Triclinic La4InGa3O12 from first principles

This crystal was modelled from LaInO3 (Pnma) by replacing 75% of the In by Ga in an ordered pattern.

How was it computed?
VASP relaxed the cell in HSE06, with PBE PAW potentials (O, Ga_d, In_d, La), a 520 eV cutoff, Gaussian smearing of 0.02 eV, 25% exact exchange screened at 0.2 1/Å, and energies, forces and stresses corrected to twice the k-points along each axis by r2SCAN's change. A copy was also relaxed with r2SCAN (VASP).

Computing times, on virtual CPUs of a shared Intel Xeon server
Method | k-points | One run
HSE06 (VASP) | 2×2×2 | 19 min on 16 CPUs
r2SCAN (VASP) | 4×3×4 | 3.5 min on 12 CPUs
TM (VASP) | 4×3×4 | 30 min on 6 CPUs
B3PW91 (VASP) | 2×2×2 | 4 min on 16 CPUs
One run is the wall time to compute the 20-atom cell from scratch, at fixed geometry with those k-points, plus any analysis of its bands, orbitals and charges, which differs between methods. Semilocal runs correct the energies, forces and stresses of HSE06 (VASP) for a coarse k-mesh, and a single run's time leaves them out.

The HSE06 k-mesh is coarse, which can put its gap about 0.1 eV off.

Where are the atoms?
The crystal is triclinic (P-1). Its primitive cell in fractional coordinates:
a, b, c = 5.633, 7.928, 5.56 Å; α, β, γ = 90.22°, 90.09°, 89.88°
O 0.4781 0.2455 0.5853
O 0.5219 0.7545 0.4147
O 0.0211 0.7629 0.0828
O 0.9789 0.2371 0.9172
O 0.2131 0.5465 0.6914
O 0.7869 0.4535 0.3086
O 0.3065 0.4531 0.2152
O 0.6935 0.5469 0.7848
O 0.7152 0.9554 0.7819
O 0.2848 0.0446 0.2181
O 0.7834 0.0434 0.2836
O 0.2166 0.9566 0.7164
Ga 0 0 0
Ga 0.5 0 0.5
Ga 0.5 0.5 0.5
In 0 0.5 0
La 0.0428 0.2443 0.4911
La 0.9572 0.7557 0.5089
La 0.4623 0.7568 0.9893
La 0.5377 0.2432 0.0107

What does the calculation predict?
Method | Band gap (eV) | Formation energy (eV/atom) | Volume per atom (Å³)
HSE06 | 5.12 | −2.787 | 12.42
r2SCAN | 4.09 | −2.957 | 12.47

In HSE06 the gap is nearly direct; the valence edge is mainly O p; the conduction edge is mainly Ga s and O s.

What is known of its stability?
At 0 K, the machine-learned potential SevenNet-l3i5 finds no imaginary vibration in a supercell of 80 atoms. Its HSE06 energy of mixing from LaInO3 and LaGaO3 in the Pnma structure is +17 meV/atom.